Computed properties of Al3Ga5Si4O20 (P1)

Al3Ga5Si4O20 was built from Al2SiO5 (Pnnm) by replacing 62.5% of the Al by Ga in an ordered pattern. The last r2SCAN run on this cell left a force of 0.10 eV/Å, so it isn't at rest in the electronic state that this run found.

Method
r2SCAN: meta-GGA DFT (our DFT code), gave the structure
HSE06: hybrid DFT (our DFT code), at the r2SCAN geometry

Computing times, on virtual CPUs of a shared Intel Xeon server
Method | k-points | One run
r2SCAN (our DFT code) | 3×3×4 | 2.9 min on 4 CPUs
mBEEF (VASP) | 3×3×4 | not given
r2SCAN+D3(BJ) (our DFT code) | 3×3×4 | 4.3 min on 1 CPU
HISS (our DFT code) | 2×2×2 | 3.3 min on 2 CPUs
HSE06 (our DFT code) | 2×2×2 | 2.7 min on 2 CPUs
One run is the wall time to compute the 32-atom cell from scratch, at fixed geometry with those k-points, plus any analysis of its bands, orbitals and charges, which differs between methods.

Structure
The crystal is triclinic (P1). Its primitive cell in POSCAR format:
Al3Ga5Si4O20
1.0
7.9284 0.0089 0.0022
0.009 8.0378 0.0008
0.0016 0.0006 5.6669
O Ga Al Si
20 5 3 4
Direct
0.0784 0.1332 0.9911
0.9189 0.862 0.9903
0.5826 0.3677 0.49
0.422 0.6328 0.4903
0.0991 0.6035 0.0057
0.8912 0.4042 0.0019
0.6064 0.8973 0.5037
0.3953 0.1019 0.5051
0.4199 0.6362 0.0064
0.5755 0.3606 0.006
0.9235 0.8632 0.5066
0.0772 0.1378 0.5065
0.2286 0.8652 0.233
0.776 0.1374 0.7666
0.7723 0.1357 0.2322
0.2247 0.862 0.766
0.7339 0.6395 0.261
0.27 0.3663 0.733
0.2747 0.3626 0.2661
0.7351 0.6368 0.7379
0.9987 0.9982 0.2403
0.5022 0.5004 0.7412
0.13 0.3603 0.0006
0.6335 0.1401 0.5009
0.3682 0.8595 0.5008
0.9982 0.999 0.7571
0.4957 0.4968 0.2553
0.8687 0.6412 0.0006
0.2438 0.7459 0.0011
0.754 0.2549 0.0005
0.7492 0.7518 0.5002
0.2524 0.2464 0.502

Stability
At 0 K, r2SCAN finds no imaginary vibration at the zone centre. Its r2SCAN energy of mixing from Al2SiO5 and Ga2SiO5 in the Pnnm structure is +4 meV/atom.

Properties
Method | Band gap (eV) | Formation energy (eV/atom) | Volume per atom (Å³) | Mean static permittivity
r2SCAN | 4.63 | −2.710 | 11.29 | 8.2
HSE06 | 5.79 | n/a | n/a | n/a

In r2SCAN the gap is direct; the valence edge is mainly O p; the conduction edge is mainly Ga s and O s.